Crystal record: Be2Zn2SeS3 (Cm)

This crystal was derived from BeZnSe2 (Cm) by replacing 75% of the Se by S in an ordered pattern.

Method
r2SCAN: meta-GGA DFT (our DFT code), gave the structure
HSE06: hybrid DFT (VASP), at the r2SCAN geometry
PBEsol: plane-wave DFT (our DFT code), relaxed for itself

Computing times, on virtual CPUs of a shared AMD EPYC server
Method | k-points | One run
r2SCAN (our DFT code) | 7×7×4 | 64 s on 1 CPU
PBEsol (our DFT code) | 7×7×4 | 46 s on 1 CPU
r2SCAN+D3(BJ)-ATM (our DFT code) | 7×7×4 | 31 s on 1 CPU
HSE06 (VASP) | 4×4×2 | not given
DD-RSH-CAM (VASP) | 4×4×2 | not given
HSE06+BSE (VASP) | 7×7×4 | not given
One run is the wall time to compute the 8-atom cell from scratch, at fixed geometry with those k-points, plus any analysis of its bands, orbitals and charges, which differs between methods. One run of DD-RSH-CAM (VASP) leaves out the run for its permittivity. The time of a method with +BSE in its name includes its semilocal bands and screening, but not the run whose gap it borrows.

Structure
The crystal is monoclinic (Cm). Its primitive cell in JSON:
{"lattice_angstrom": [[6.0853, -1.8335, 0.0103], [6.0853, 1.8335, 0.0103], [-1.0536, 0.0, 6.2978]], "species": ["Be", "Be", "Zn", "Zn", "S", "S", "S", "Se"], "fractional": [[0.503, 0.503, 0.5041], [0.2586, 0.2586, 0.7539], [0.9986, 0.9986, 0.0098], [0.7546, 0.7546, 0.2651], [0.8058, 0.8058, 0.9265], [0.5607, 0.5607, 0.2143], [0.3267, 0.3267, 0.4676], [0.0718, 0.0718, 0.68]]}

Properties
Property | Method and value
Band gap (eV) | r2SCAN gives 3.36, HSE06 gives 3.92, PBEsol gives 2.77
Volume per atom (Å³) | r2SCAN gives 17.57, PBEsol gives 17.24
Mean static permittivity | r2SCAN gives 8.1, PBEsol gives 8.5
Bulk modulus (GPa) | PBEsol gives 83
Harmonic-mean electron mass (m_e) | r2SCAN gives 0.402
Harmonic-mean hole mass (m_e) | r2SCAN gives 0.43, PBEsol gives 0.40

In r2SCAN the gap is indirect; the valence edge is mainly S p and Se p; the conduction edge is mainly Zn p and Be p. Excitons were added by the Bethe-Salpeter equation (HSE06+BSE, in VASP), on r2SCAN bands moved rigidly to the gap of HSE06. The equation's k-mesh and limited bands can put its refractive index 5% off, or 10% near the absorption edge. HSE06's gap is often 1 to 3 eV too narrow in a wide-gap crystal, and about 1 eV in a thin film, which puts the excitons too low by as much, and an index up to 15% too high. In HSE06+BSE, the mean refractive index at 589 nm is 2.57.

Stability
At 0 K, r2SCAN finds no imaginary vibration at the zone centre. Its r2SCAN energy of mixing from BeZnSe2 and BeZnS2 in the Cm structure is +5 meV/atom.